Nb3MoAl2C2 (P3m1)

The starting structure is that of Nb2AlC (P6_3/mmc), with 1/4 of the Nb replaced by Mo in one ordered arrangement.

Structure relaxed by r2SCAN in our DFT code. Relaxed separately: PBEsol (our DFT code).

Computing times, on virtual CPUs of a shared AMD EPYC server
Method | k-points | One run
r2SCAN (our DFT code) | 15×15×3 | 96 s on 1 CPU
PBEsol (our DFT code) | 15×15×3 | 52 s on 1 CPU
TM (VASP) | 15×15×3 | not given
r2SCAN+SOC (our DFT code) | 15×15×3 | 2.7 min on 4 CPUs
HSE06 (our DFT code) | 12×12×3 | 69 s on 6 CPUs
HSE03 (our DFT code) | 12×12×3 | 65 s on 6 CPUs
One run is the wall time to compute the 8-atom cell from scratch, at fixed geometry with those k-points, plus any analysis of its bands, orbitals and charges, which differs between methods.

The formation energy's elemental references include diamond-cubic C. The resistivity is only the part that phonons cause in a perfect, ordered crystal, by the Boltzmann equation with harmonic phonons and no thermal expansion. In tests, half of 74 compounds measured 1.1 to 2 times r2SCAN's value, or 1.2 to 2.1 times PBEsol's, in part from their defects. A quarter measured more, carbides often several times as much, and a few about a third less than was computed. The mean over directions is the inverse of the mean conductivity, and is near a polycrystal's value.

Formation energy (eV/atom): r2SCAN gives −0.524, PBEsol gives −0.501
Volume per atom (Å³): r2SCAN gives 14.21, PBEsol gives 13.99
Resistivity from phonons at 300 K (mean over directions), in μΩ cm: r2SCAN gives 19.8, PBEsol gives 18.8
Bulk modulus (GPa): PBEsol gives 187

It has no band gap in r2SCAN, and the states at the Fermi level are mainly Nb d and Mo d. It has none in HSE06 or HSE03 either.

At 0 K, r2SCAN finds no imaginary vibration in a supercell of 400 atoms.

data_Nb3MoAl2C2
_symmetry_space_group_name_H-M 'P3m1'
_symmetry_Int_Tables_number 156
_cell_length_a 3.088
_cell_length_b 3.088
_cell_length_c 13.768
_cell_angle_alpha 90
_cell_angle_beta 90
_cell_angle_gamma 120
loop_
_atom_site_label
_atom_site_fract_x
_atom_site_fract_y
_atom_site_fract_z
C1 0.6667 0.3333 0.998
C2 0.6667 0.3333 0.5062
Al1 0 0 0.7436
Al2 0.3333 0.6667 0.252
Nb1 0 0 0.0893
Nb2 0.3333 0.6667 0.9068
Nb3 0 0 0.4149
Mo1 0.3333 0.6667 0.5891